Relaxed structures: InGa2AlO6

A uniaxial stress strained InGa2AlO6 along [100]. Positive strain is tensile. Indices refer to the conventional cell of the ordered crystal (Cm). The atoms and the rest of the lattice relaxed, so that the only stress is the imposed one.

InGa2AlO6 (Cm), -1% uniaxial strain along [100], relaxed in PBE (VASP):
{"group": "Cm", "cell": {"a": 12.467, "b": 3.139, "c": 6.003, "beta": 103.22}, "sites": [["Al", "2a", 0.3458, 0, 0.6908], ["Ga", "2a", 0.0863, 0, 0.7947], ["Ga", "2a", 0.3978, 0.5, 0.1943], ["In", "2a", 0.1554, 0.5, 0.3224], ["O", "2a", 0.0021, 0.5, 0.7396], ["O", "2a", 0.1703, 0, 0.0911], ["O", "2a", 0.1821, 0, 0.5902], ["O", "2a", 0.3351, 0.5, 0.4556], ["O", "2a", 0.3439, 0.5, 0.8773], ["O", "2a", 0.4812, 0, 0.244]]}

InGa2AlO6 (Cm), -2% uniaxial strain along [100], relaxed in PBE (VASP):
{"group": "Cm", "cell": {"a": 12.342, "b": 3.146, "c": 6.023, "beta": 103.26}, "sites": [["Al", "2a", 0.3459, 0, 0.6904], ["Ga", "2a", 0.0874, 0, 0.797], ["Ga", "2a", 0.396, 0.5, 0.1921], ["In", "2a", 0.155, 0.5, 0.3231], ["O", "2a", 0.0031, 0.5, 0.741], ["O", "2a", 0.1721, 0, 0.093], ["O", "2a", 0.1818, 0, 0.5894], ["O", "2a", 0.3358, 0.5, 0.4564], ["O", "2a", 0.3432, 0.5, 0.8759], ["O", "2a", 0.4798, 0, 0.2417]]}

InGa2AlO6 (Cm), -3% uniaxial strain along [100], relaxed in PBE (VASP):
{"group": "Cm", "cell": {"a": 12.216, "b": 3.154, "c": 6.043, "beta": 103.27}, "sites": [["Al", "2a", 0.346, 0, 0.6899], ["Ga", "2a", 0.0885, 0, 0.7994], ["Ga", "2a", 0.3942, 0.5, 0.1898], ["In", "2a", 0.1546, 0.5, 0.324], ["O", "2a", 0.0042, 0.5, 0.7426], ["O", "2a", 0.1738, 0, 0.0951], ["O", "2a", 0.1814, 0, 0.5885], ["O", "2a", 0.3365, 0.5, 0.4572], ["O", "2a", 0.3425, 0.5, 0.8743], ["O", "2a", 0.4784, 0, 0.2391]]}

InGa2AlO6 (Cm), -3% uniaxial strain along [100], other dimensions held, relaxed in PBE (VASP):
{"group": "Cm", "cell": {"a": 12.216, "b": 3.13, "c": 5.976, "beta": 102.87}, "sites": [["Al", "2a", 0.3454, 0, 0.6895], ["Ga", "2a", 0.0877, 0, 0.7994], ["Ga", "2a", 0.3949, 0.5, 0.1904], ["In", "2a", 0.1549, 0.5, 0.3237], ["O", "2a", 0.0032, 0.5, 0.7424], ["O", "2a", 0.1751, 0, 0.0937], ["O", "2a", 0.1814, 0, 0.5887], ["O", "2a", 0.3365, 0.5, 0.4581], ["O", "2a", 0.3414, 0.5, 0.875], ["O", "2a", 0.4796, 0, 0.239]]}
